Co2Ni2GeSi (P4mm)

Co2Ni2GeSi was derived from Pt2Ni2GeSi (P4mm) by replacing Pt by Co.

PBEsol: plane-wave DFT (our DFT code), gave the structure
HSE06: hybrid DFT (our DFT code), relaxed for itself
MACE-MPA-0: machine-learned potential, relaxed for itself
r2SCAN: meta-GGA DFT (our DFT code), relaxed for itself

Computing times, on virtual CPUs of a shared AMD EPYC server
Method | k-points | One run
PBEsol (our DFT code) | 10×10×6 | 67 s on 1 CPU
r2SCAN (our DFT code) | 10×10×6 | 68 s on 1 CPU
HSE06 (our DFT code) | 8×8×5 | 73 s on 6 CPUs
RPA@PBEsol (VASP) | n/a | not given
MACE-MPA-0 | n/a | under 1 s on 1 CPU
PBEsol+DMFT (w2dynamics) | 14×14×8 | not given
One run is the wall time to compute the 6-atom cell from scratch, at fixed geometry with those k-points, plus any analysis of its bands, orbitals and charges, which differs between methods. The RPA's time for a cell covers about twenty starts of its program, on the primitive cell and several k-meshes, which count as one run. DMFT's k-points and times are for primitive cells, which can have fewer atoms, and one run covers its bands and all the iterations of its loop.

HSE06 tends to make a metal's bands too wide and its moments too large, so a GGA is often nearer to measurement. The density of states is a broadened average over interpolated bands, and can be 20% or more from the value at the Fermi level itself. The spins were started parallel, and another order may lie lower.

{"space_group": "P4mm (No. 99)", "abc_angstrom": [3.387, 3.387, 5.923], "angles": [90, 90, 90], "sites": [["Si", "1b", 0.5, 0.5, 0.2598], ["Ni", "2c", 0, 0.5, 0.9994], ["Ge", "1a", 0, 0, 0.7202], ["Co", "1a", 0, 0, 0.3365], ["Co", "1b", 0.5, 0.5, 0.6316]]}

Property | Method and value
Formation energy (eV/atom) | PBEsol gives −0.314, MACE-MPA-0 gives −0.275
Spin moment per atom (μB) | PBEsol gives 0.13, HSE06 gives 0.56, r2SCAN gives 0.30
Volume per atom (Å³) | PBEsol gives 11.33, MACE-MPA-0 gives 11.70
Bulk modulus (GPa) | PBEsol gives 204, MACE-MPA-0 gives 175
Density of states at E_F (states/eV per atom) | PBEsol gives 1.18, HSE06 gives 0.32, r2SCAN gives 0.65
Shear modulus (GPa) | PBEsol gives 50, MACE-MPA-0 gives 44

It has no band gap in PBEsol, and the states at the Fermi level are mainly Co d and Ni d. It has none in HSE06 either. r2SCAN-L in the program VASP has no result, as it failed a test of convergence. Dynamical mean-field theory (PBEsol+DMFT in w2dynamics; U = 7.3 eV and J = 0.88 eV on Co d; U = 8.5 eV and J = 0.93 eV on Ni d) describes the paramagnet at 600 K. Such results depend on U and J. The paramagnet is a Fermi liquid. It has a mass enhancement of 1.6 and no large unscreened d moment.

At 0 K, PBEsol finds no imaginary vibration at the zone centre, though r2SCAN finds it unstable, with imaginary vibration at the zone centre (down to 365i cm⁻¹). The RPA's numerical error is about 5 meV per atom in a crystal with a clear gap and 15 in one without (40 in a magnetic metal), or at times three times that, so it doesn't resolve smaller differences. Its formation energies count from magnetic elements whose own energies can be 0.1 to 0.2 eV per atom off. In RPA@PBEsol (VASP), at the PBEsol geometry and so with some strain energy, this crystal's formation energy from the elements is −0.170 eV/atom.